Trigonal Cd4Zn4S5Se3 from first principles

Cd4Zn4S5Se3 was built from Mg4Zn4S5Se3 (P3m1; itself made from ZnS by substitution) by replacing Mg by Cd.

The geometry is from r2SCAN (our DFT code, 500 eV cutoff) under symmetry constraints. Single-point runs followed with the hybrid HSE06 (our DFT code).

Computing times, on virtual CPUs of a shared AMD EPYC server
Method | k-points | One run
r2SCAN (our DFT code) | 7×7×1 | 79 s on 1 CPU
mBJ (VASP) | 7×7×1 | not given
SCAN+rVV10 (VASP) | 7×7×1 | not given
r2SCANh (VASP) | 4×4×1 | not given
HSE06 (our DFT code) | 4×4×1 | 86 s on 2 CPUs
One run is the wall time to compute the 16-atom cell from scratch, at fixed geometry with those k-points, plus any analysis of its bands, orbitals and charges, which differs between methods.

The formation energy's elemental references include the S8 molecule. For the thermal conductivity, force constants were fitted to randomly displaced supercells, with k-meshes of their own, for the phonons' Boltzmann equation with three-phonon, four-phonon and isotope scattering. The crystal is perfect, ordered and at its 0 K volume, and conduction and scattering by electrons are left out. With r2SCAN or PBEsol, half of about 90 measured crystals came within a fifth and nine in ten within a factor of 2, not counting the softest and most anharmonic, for which no value is given. A random alloy can conduct several times less than an ordered one, and tens of times less if its masses differ widely. A learned potential lacks long-range dipole forces, and is typically 10 to 25% from DFT.

The crystal is trigonal (P3m1). Its primitive cell in extended XYZ format, in Å:
16
Lattice="4.0312 0 0 -2.0156 3.4911 0 0 0 26.8043" pbc="T T T"
Cd 0 2.327 3.768
Cd 0 0 0
Cd 2.016 1.164 23.029
Cd 0 2.327 10.259
S 0 2.327 6.296
S 2.016 1.164 9.306
S 0 2.327 22.077
S 0 2.327 12.796
S 2.016 1.164 19.068
Zn 0 2.327 19.75
Zn 2.016 1.164 6.98
Zn 0 0 13.475
Zn 2.016 1.164 16.739
Se 0 0 15.923
Se 2.016 1.164 25.659
Se 0 0 2.62

Band gap (eV): r2SCAN gives 1.10, HSE06 gives 1.60
Formation energy (eV/atom): r2SCAN gives −0.829
Volume per atom (Å³): r2SCAN gives 23.58
Mean lattice thermal conductivity at 300 K (W/(m K)): r2SCAN gives 3.74

In r2SCAN the gap is direct; the valence edge is mainly Se p. LDA in the program VASP disagrees on the band gap, giving 0.40 eV. Local-orbital LDA in the program CP2K disagrees on the band gap, giving 0.46 eV.

At 0 K, r2SCAN finds no imaginary vibration at the zone centre, though PBEsol in our DFT code finds a vibration that is very soft or unstable.